YZr2Ni9 (R-3m)

The starting structure is a calculated one from the Alexandria database (agm003537597).

r2SCAN: meta-GGA DFT, gave the structure
HSE06: hybrid DFT, relaxed for itself
PBEsol: plane-wave DFT, relaxed for itself
SevenNet-l3i5: machine-learned potential, relaxed for itself

Computing times, on virtual CPUs of a shared AMD EPYC server
Method | k-points | One run
r2SCAN | 8×8×8 | 2 min on 1 CPU
PBEsol | 8×8×8 | 91 s on 1 CPU
r2SCAN (second run) | 8×8×8 | 80 s on 1 CPU
HSE06 | 8×8×8 | 2.3 min on 16 CPUs
HISS | 8×8×8 | 1.9 min on 16 CPUs
SevenNet-l3i5 | n/a | under 1 s on 1 CPU
One run is the wall time to compute the 12-atom cell from scratch, at fixed geometry with those k-points, plus any analysis of its bands, orbitals and charges, which differs between methods.

The properties listed below are for a state with no moment on Ni. HSE06 tends to make a metal's bands too wide and its moments too large, so a GGA is often nearer to measurement. The density of states is a broadened average over interpolated bands, and can be 20% or more from the value at the Fermi level itself.

{"space_group": "R-3m (No. 166, hexagonal axes)", "abc_angstrom": [4.847, 4.847, 23.666], "angles": [90, 90, 120], "sites": [["Ni", "3b", 0, 0, 0.5], ["Ni", "6c", 0, 0, 0.3336], ["Ni", "18h", 0.5019, 0.0039, 0.0849], ["Y", "3a", 0, 0, 0], ["Zr", "6c", 0, 0, 0.1392]]}

Property | r2SCAN | HSE06 | PBEsol | SevenNet-l3i5
Formation energy (eV/atom) | −0.392 | −0.310 | −0.443 | −0.433
Volume per atom (Å³) | 13.38 | 13.39 | 13.17 | 13.76
Bulk modulus (GPa) | 177 | n/a | 182 | 170
Density of states within 0.4 eV of E_F (states/eV per atom) | 0.97 | 0.59 | 1.01 | n/a
Shear modulus (GPa) | 73 | n/a | 76 | 56
Debye temperature from elasticity (K) | 416 | n/a | 424 | 367

It has no band gap in r2SCAN, and the states at the Fermi level are mainly Ni d. It has none in HSE06 or HISS either.

At 0 K, PBEsol finds no imaginary vibration at the zone centre.